Computed properties of Cs4OBr2 (I4/mmm)

This crystal was derived from Rb4OBr2 (I4/mmm) by replacing Rb by Cs.

HSE06: hybrid DFT (VASP), gave the structure
r2SCAN: meta-GGA DFT (VASP), relaxed for itself
MACE-MPA-0: machine-learned potential, relaxed for itself
TPSS: meta-GGA DFT (VASP), at the HSE06 geometry

Computing times, on virtual CPUs of a shared Intel Xeon server
Method | k-points | One run
HSE06 (VASP) | 3×3×3 | 4.4 min on 6 CPUs
r2SCAN (VASP) | 5×5×5 | 4.9 min on 1 CPU
TPSS (VASP) | 5×5×5 | 10 min on 1 CPU
PBE0-1/3 (VASP) | 3×3×3 | 2.2 min on 6 CPUs
MACE-MPA-0 | n/a | under 1 s on 1 CPU
One run is the wall time to compute the 7-atom cell from scratch, at fixed geometry with those k-points, plus any analysis of its bands, orbitals and charges, which differs between methods. Semilocal runs correct the energies, forces and stresses of HSE06 (VASP) for a coarse k-mesh, and a single run's time leaves them out.

The formation energy's elemental references include the Br2 molecule. The HSE06 k-mesh is coarse, which can put its gap about 0.05 eV off.

The crystal is tetragonal (I4/mmm). Its primitive cell in fractional coordinates:
a, b, c = 5.832, 5.832, 9.975 Å; α, β, γ = 107°, 73°, 90°
O 0 0 0
Br 0.3614 0.6386 0.2771
Br 0.6386 0.3614 0.7229
Cs 0.5 0 0
Cs 0 0.5 0
Cs 0.1529 0.8471 0.6942
Cs 0.8471 0.1529 0.3058

Property | HSE06 | r2SCAN | MACE-MPA-0 | TPSS
Band gap (eV) | 1.75 | 0.96 | n/a | 1.10
Formation energy (eV/atom) | −1.519 | −1.689 | −1.546 | n/a
Volume per atom (Å³) | 44.13 | 43.53 | 43.92 | n/a
Harmonic-mean electron mass (m_e) | n/a | 0.421 | n/a | n/a

In HSE06 the gap is direct; the valence edge is mainly O p; the conduction edge is mainly Cs s and Br s. PBE0-1/3 typically makes a semiconductor's gap 1.1 eV too wide. The hybrid PBE0-1/3 in the program VASP disagrees on the band gap, giving 3.09 eV.

At 0 K, MACE-MPA-0 finds almost no stiffness against one strain.